Relaxed structures: ReSSe

In ReSSe, every Re atom was replaced by Mo, Ta or W. Each began in the structure of ReSSe, and the atoms and the lattice relaxed within its symmetry.

ReSSe (R3m), unstable to distortion according to a learned potential, relaxed in r2SCAN+D3(BJ) (VASP):
{"group": "R3m", "cell": {"a": 3.211, "c": 18.803}, "sites": [["Re", "3a", 0, 0, 0.0052], ["S", "3a", 0, 0, 0.7501], ["Se", "3a", 0, 0, 0.5787]]}

ReSSe (R3m), unstable to distortion according to a learned potential, relaxed in optB88-vdW (CP2K):
{"group": "R3m", "cell": {"a": 3.233, "c": 19.21}, "sites": [["Re", "3a", 0, 0, 0.9943], ["S", "3a", 0, 0, 0.2502], ["Se", "3a", 0, 0, 0.4215]]}

MoSSe (R3m), relaxed in r2SCAN+D3(BJ) (VASP):
{"group": "R3m", "cell": {"a": 3.237, "c": 18.859}, "sites": [["Mo", "3a", 0, 0, 0.9967], ["S", "3a", 0, 0, 0.2496], ["Se", "3a", 0, 0, 0.4198]]}

TaSSe (R3m), relaxed in r2SCAN+D3(BJ) (VASP):
{"group": "R3m", "cell": {"a": 3.385, "c": 18.753}, "sites": [["S", "3a", 0, 0, 0.7506], ["Se", "3a", 0, 0, 0.5795], ["Ta", "3a", 0, 0, 0.0039]]}

TaSSe (R3m), relaxed in PBE+D3(BJ) (VASP):
{"group": "R3m", "cell": {"a": 3.362, "c": 18.294}, "sites": [["S", "3a", 0, 0, 0.2464], ["Se", "3a", 0, 0, 0.4238], ["Ta", "3a", 0, 0, 0.9958]]}

TaSSe (R3m), relaxed in optB88-vdW (CP2K):
{"group": "R3m", "cell": {"a": 3.409, "c": 18.995}, "sites": [["S", "3a", 0, 0, 0.7503], ["Se", "3a", 0, 0, 0.5795], ["Ta", "3a", 0, 0, 0.0042]]}

WSSe (R3m), relaxed in r2SCAN+D3(BJ) (VASP):
{"group": "R3m", "cell": {"a": 3.235, "c": 19.024}, "sites": [["S", "3a", 0, 0, 0.2499], ["Se", "3a", 0, 0, 0.4194], ["W", "3a", 0, 0, 0.9967]]}

WSSe (R3m), relaxed in optB88-vdW (CP2K):
{"group": "R3m", "cell": {"a": 3.269, "c": 19.3}, "sites": [["S", "3a", 0, 0, 0.7498], ["Se", "3a", 0, 0, 0.5808], ["W", "3a", 0, 0, 0.0034]]}

WSSe (R3m), held on the lattice of ReSSe, relaxed in r2SCAN+D3(BJ) (VASP):
{"group": "R3m", "cell": {"a": 3.211, "c": 18.805}, "sites": [["S", "3a", 0, 0, 0.2486], ["Se", "3a", 0, 0, 0.4208], ["W", "3a", 0, 0, 0.9967]]}

WSSe (R3m), held on the lattice of ReSSe, relaxed in PBE+D3(BJ) (VASP):
{"group": "R3m", "cell": {"a": 3.133, "c": 18.919}, "sites": [["S", "3a", 0, 0, 0.2469], ["Se", "3a", 0, 0, 0.4226], ["W", "3a", 0, 0, 0.9965]]}

WSSe (R3m), held on the lattice of ReSSe, relaxed in optB88-vdW (CP2K):
{"group": "R3m", "cell": {"a": 3.232, "c": 19.211}, "sites": [["S", "3a", 0, 0, 0.2492], ["Se", "3a", 0, 0, 0.4202], ["W", "3a", 0, 0, 0.9965]]}
